Relaxed structures: Pb2Cd3SeTe4

In Pb2Cd3SeTe4, every Cd atom was replaced by Zn or Hg. Each began in the structure of Pb2Cd3SeTe4, and the atoms and the lattice relaxed within its symmetry.

Pb2Cd3SeTe4 (Immm), unstable to distortion according to a learned potential, relaxed in PBEsol (VASP):
{"group": "Immm", "cell": {"a": 4.301, "b": 6.206, "c": 21.425}, "sites": [["Cd", "2a", 0, 0, 0], ["Cd", "4i", 0, 0, 0.1987], ["Pb", "4i", 0, 0, 0.4036], ["Se", "2d", 0, 0.5, 0], ["Te", "4j", 0, 0.5, 0.2062], ["Te", "4j", 0, 0.5, 0.4018]]}

Pb2Zn3SeTe4 (Immm), unstable to distortion according to a learned potential, relaxed in PBEsol (VASP):
{"group": "Immm", "cell": {"a": 4.113, "b": 6.126, "c": 20.73}, "sites": [["Pb", "4i", 0, 0, 0.3999], ["Se", "2d", 0, 0.5, 0], ["Te", "4j", 0, 0.5, 0.2141], ["Te", "4j", 0, 0.5, 0.403], ["Zn", "2a", 0, 0, 0], ["Zn", "4i", 0, 0, 0.1964]]}

Pb2Hg3SeTe4 (Immm), unstable to distortion according to a learned potential, relaxed in PBEsol (VASP):
{"group": "Immm", "cell": {"a": 4.273, "b": 6.274, "c": 21.405}, "sites": [["Hg", "2a", 0, 0, 0], ["Hg", "4i", 0, 0, 0.1972], ["Pb", "4i", 0, 0, 0.4037], ["Se", "2d", 0, 0.5, 0], ["Te", "4j", 0, 0.5, 0.2053], ["Te", "4j", 0, 0.5, 0.4021]]}

Pb2Zn3SeTe4 (Immm), held on the lattice of Pb2Cd3SeTe4, relaxed in r2SCAN (VASP):
{"group": "Immm", "cell": {"a": 4.354, "b": 6.307, "c": 21.721}, "sites": [["Pb", "4i", 0, 0, 0.4058], ["Se", "2d", 0, 0.5, 0], ["Te", "4j", 0, 0.5, 0.2126], ["Te", "4j", 0, 0.5, 0.4086], ["Zn", "2a", 0, 0, 0], ["Zn", "4i", 0, 0, 0.2114]]}

Pb2Zn3SeTe4 (Immm), held on the lattice of Pb2Cd3SeTe4, relaxed in PBEsol (VASP):
{"group": "Immm", "cell": {"a": 4.301, "b": 6.206, "c": 21.425}, "sites": [["Pb", "4i", 0, 0, 0.4025], ["Se", "2d", 0, 0.5, 0], ["Te", "4j", 0, 0.5, 0.2128], ["Te", "4j", 0, 0.5, 0.4047], ["Zn", "2a", 0, 0, 0], ["Zn", "4i", 0, 0, 0.2029]]}
